Relaxed structures: B2PSb

Films of B2PSb with (11-20) faces were cut to different thicknesses. Each has the bulk's composition, and bare surfaces. Indices refer to the conventional cell of the ordered crystal (P3m1). The in-plane lattice was held at the bulk's, and all atoms relaxed.

B2PSb (P3m1), relaxed in PBE (GPAW):
{"group": "P3m1", "cell": {"a": 3.458, "c": 5.752}, "sites": [["B", "1a", 0, 0, 0.4715], ["B", "1c", "2/3", "1/3", 0.0235], ["P", "1a", 0, 0, 0.1307], ["Sb", "1c", "2/3", "1/3", 0.6243]]}

The (11-20) surface of B2PSb (P3m1), 3.5 Å film, relaxed in PBE (GPAW):
8
Lattice="5.7518 0 0 0 5.9892 0 0 0 14.7319" pbc="T T F"
Sb 2.051 0.919 6.182
P 4.907 5.095 6.782
B 0.03 0.757 7.03
B 3.077 5.207 7.113
B 3.077 2.213 7.619
B 0.03 3.752 7.701
P 4.907 2.1 7.95
Sb 2.051 3.914 8.55

The (11-20) surface of B2PSb (P3m1), 5.2 Å film, relaxed in PBE (GPAW):
12
Lattice="5.7518 0 0 0 5.9892 0 0 0 16.4637" pbc="T T F"
Sb 2.057 1.106 6.209
P 4.982 5.01 6.584
B 3.153 5.263 6.787
B 0.038 0.706 7.105
B 2.977 1.844 8.232
P 4.891 2.018 8.232
Sb 2.072 3.939 8.232
B 5.55 3.964 8.232
B 0.038 0.706 9.358
B 3.153 5.263 9.677
P 4.982 5.01 9.88
Sb 2.057 1.106 10.255

The (11-20) surface of B2PSb (P3m1), 6.9 Å film, relaxed in PBE (GPAW):
16
Lattice="5.7518 0 0 0 5.9892 0 0 0 18.1956" pbc="T T F"
Sb 2.098 1.104 6.105
P 4.948 5.059 6.764
B 3.101 5.28 6.835
B 0.073 0.766 6.999
B 3.005 1.894 8.092
P 4.953 1.988 8.221
Sb 2.121 3.935 8.251
B 5.584 3.931 8.303
Sb 2.121 0.94 9.945
B 5.584 0.936 9.893
P 4.953 4.983 9.975
B 3.005 4.889 10.104
B 0.073 3.761 11.197
P 4.948 2.064 11.432
B 3.101 2.285 11.36
Sb 2.098 4.099 12.09

The (11-20) surface of B2PSb (P3m1), 8.7 Å film, relaxed in PBE (GPAW):
20
Lattice="5.7518 0 0 0 5.9892 0 0 0 19.9275" pbc="T T F"
Sb 2.099 1.13 6.138
P 4.962 5.064 6.734
B 3.119 5.284 6.775
B 0.084 0.762 7.046
B 3.012 1.913 8.126
Sb 2.114 3.945 8.16
P 4.962 2 8.282
B 5.584 3.961 8.306
Sb 2.142 0.962 9.964
B 5.583 0.951 9.964
B 3.011 4.916 9.964
P 4.973 4.945 9.964
P 4.962 2 11.645
B 5.584 3.961 11.622
B 3.012 1.913 11.801
Sb 2.114 3.945 11.767
B 0.084 0.762 12.882
P 4.962 5.064 13.194
B 3.119 5.284 13.152
Sb 2.099 1.13 13.79
